Tetragonal MgCrO2 from first principles

This crystal was derived from MgFeO2 (P4/mmm; itself made from SrFeO2 by substitution) by replacing Fe by Co, then replacing Co by Cr.

How was it computed?
VASP relaxed the cell in PBEsol, with PBE PAW potentials (O, Mg, Cr_pv), a 520 eV cutoff, Gaussian smearing of 0.1 eV. That geometry also served for SCAN (VASP). A copy was also relaxed with the machine-learned potential MACE-MPA-0.

Computing times, on virtual CPUs of a shared server
Method | k-points | One run
PBEsol (VASP) | 10×10×12 | 2.1 min on 1 CPU
SCAN (VASP) | 10×10×12 | 6.8 min on 2 CPUs
MACE-MPA-0 | n/a | under 1 s on 1 CPU
One run is the wall time to compute the 4-atom cell from scratch, at fixed geometry with those k-points, plus any analysis of its bands, orbitals and charges, which differs between methods.

A machine-learned potential finds that this structure, once disturbed, distorts and gains at least 237 meV per atom. The density of states is a broadened average over interpolated bands, and can be 20% or more from the value at the Fermi level itself. PBEsol often misses the gap of magnetic compounds like this one. Bulk MgCrO2 was computed with parallel spins. At its relaxed geometry under PBEsol, the lower of two antiparallel starts ends about 405 meV per magnetic atom lower, so the moment, gap and stability given are not the ground state's.

What does the calculation predict?
Method | Formation energy (eV/atom) | Spin moment per atom (μB) | Volume per atom (Å³) | Density of states at E_F (states/eV per atom)
PBEsol | −1.785 | 0.52 | 10.02 | 0.56
MACE-MPA-0 | n/a | n/a | 11.55 | n/a
SCAN | n/a | 0.78 | n/a | 0.23

It has no band gap in PBEsol, and the states at the Fermi level are mainly Cr d.

What is known of its stability?
At 0 K, PBEsol finds no imaginary vibration at the zone centre, though MACE-MPA-0 finds it unstable against strain.

Where are the atoms?
The crystal is tetragonal (P4/mmm). Its primitive cell in extended XYZ format, in Å:
4
Lattice="3.7519 0 0 0 3.7519 0 0 0 2.8463" pbc="T T T"
O 1.876 0 0
O 0 1.876 0
Mg 1.876 1.876 1.423
Cr 0 0 0